Crystal record: Ga2AlAs2Sb5 (R3m)

Ga2AlAs2Sb5 was built from Ga2AlB2P5 (R3m; itself made from GaP by substitution) by replacing P by Sb, then replacing B by As.

How was it computed?
We optimised the atoms and lattice with plane-wave r2SCAN in our DFT code, keeping the symmetry. For comparison we relaxed it with PBEsol (our DFT code) and the machine-learned potential MACE-MPA-0.

Computing times, on virtual CPUs of a shared AMD EPYC server
Method | k-points | One run
r2SCAN (our DFT code) | 9×9×9 | 2.3 min on 2 CPUs
PBEsol (our DFT code) | 9×9×9 | 2.6 min on 1 CPU
SCAN+rVV10 (VASP) | 9×9×9 | not given
r2SCAN+rVV10 (VASP) | 9×9×9 | not given
HSE06 (our DFT code) | 9×9×9 | 2.3 min on 16 CPUs
MACE-MPA-0 | n/a | under 1 s on 1 CPU
One run is the wall time to compute the 10-atom cell from scratch, at fixed geometry with those k-points, plus any analysis of its bands, orbitals and charges, which differs between methods.

The cell's proportions changed by 23% as it relaxed. A machine-learned potential finds that this structure, once disturbed, distorts and gains at least 78 meV per atom. The density of states is a broadened average over interpolated bands, and can be 20% or more from the value at the Fermi level itself.

Where are the atoms?
The crystal is trigonal (R3m). Its primitive cell in POSCAR format:
Ga2AlAs2Sb5
1.0
-4.6756 0 0
2.3378 -4.0492 0
2.3378 1.3497 15.8692
As Al Sb Ga
2 1 5 2
Direct
0.9821 0.9911 0.9732
0.1969 0.5985 0.7954
0.4065 0.2033 0.6098
0.0934 0.0467 0.1402
0.8993 0.4496 0.3489
0.709 0.8545 0.5634
0.52 0.26 0.78
0.3088 0.6544 0.9633
0.7875 0.3937 0.1812
0.5964 0.7982 0.3946

What does the calculation predict?
Property | r2SCAN | PBEsol | MACE-MPA-0
Formation energy (eV/atom) | 0.011 | 0.077 | 0.048
Volume per atom (Å³) | 30.04 | 29.33 | 30.32
Bulk modulus (GPa) | n/a | n/a | 38
Density of states at E_F (states/eV per atom) | 0.13 | 0.14 | n/a
Highest phonon at Γ (cm⁻¹) | 299 | 290 | 263

It has no band gap in r2SCAN. It has none in HSE06 either.

What is known of its stability?
At 0 K, r2SCAN finds no imaginary vibration at the zone centre, though MACE-MPA-0 finds a vibration that is very soft or unstable.